Trigonal As2S2Se from first principles

As2S2Se was derived from Sb2S2Se (R3m; itself made from Sb2SeTe2 by substitution) by replacing Sb by As.

How was it computed?
We optimised the atoms and lattice with plane-wave r2SCAN+D3(BJ) in VASP, keeping the symmetry. For comparison we relaxed it with the hybrid HSE06+D3(BJ) (VASP).

Computing times, on virtual CPUs of a shared Intel Xeon server
Method | k-points | One run
r2SCAN+D3(BJ) (VASP) | 8×8×8 | 83 s on 1 CPU
v2-sregTM (VASP) | 8×8×8 | 64 s on 1 CPU
r2SCAN+rVV10 (VASP) | 8×8×8 | 1.8 min on 1 CPU
M08-SO (VASP) | 4×4×4 | 3.2 min on 2 CPUs
HSE06+D3(BJ) (VASP) | 4×4×4 | 73 s on 6 CPUs
One run is the wall time to compute the 5-atom cell from scratch, at fixed geometry with those k-points, plus any analysis of its bands, orbitals and charges, which differs between methods. Semilocal runs correct the energies, forces and stresses of HSE06+D3(BJ) (VASP) for a coarse k-mesh, and a single run's time leaves them out.

A machine-learned potential finds that this structure, once disturbed, distorts and gains at least 6 meV per atom. The formation energy's elemental references include the S8 molecule. HSE06+D3(BJ) (VASP): In tests on layered crystals, this functional made a layer's own lattice about 1% too small, and put the layers about 3% too close. The HSE06+D3(BJ) k-mesh is coarse, which can put its gap about 0.05 eV off.

Where are the atoms?
data_As2S2Se
_symmetry_space_group_name_H-M 'R3m'
_symmetry_Int_Tables_number 160
_cell_length_a 3.655
_cell_length_b 3.655
_cell_length_c 27.247
_cell_angle_alpha 90
_cell_angle_beta 90
_cell_angle_gamma 120
loop_
_atom_site_label
_atom_site_fract_x
_atom_site_fract_y
_atom_site_fract_z
S1 0 0 0.2227
S2 0 0 0.9983
Se1 0 0 0.7811
As1 0 0 0.6049
As2 0 0 0.393

What does the calculation predict?
Band gap (eV): r2SCAN+D3(BJ) gives 0.87, HSE06+D3(BJ) gives 1.01
Formation energy (eV/atom): r2SCAN+D3(BJ) gives −0.124, HSE06+D3(BJ) gives −0.127
Volume per atom (Å³): r2SCAN+D3(BJ) gives 21.02, HSE06+D3(BJ) gives 19.84

In r2SCAN+D3(BJ) the gap is direct; the valence edge is mainly S p, Se p and As s; the conduction edge is mainly As p and S s. M08-SO typically makes a semiconductor's gap 1.7 eV too wide. The hybrid M08-SO in the program VASP disagrees on the band gap, giving 3.14 eV. Local-orbital PBEsol+D3(BJ) in the program SIESTA disagrees on the band gap, giving 0.36 eV.

What is known of its stability?
At 0 K, rev-vdW-DF2 in the program Quantum ESPRESSO finds no imaginary vibration at the zone centre.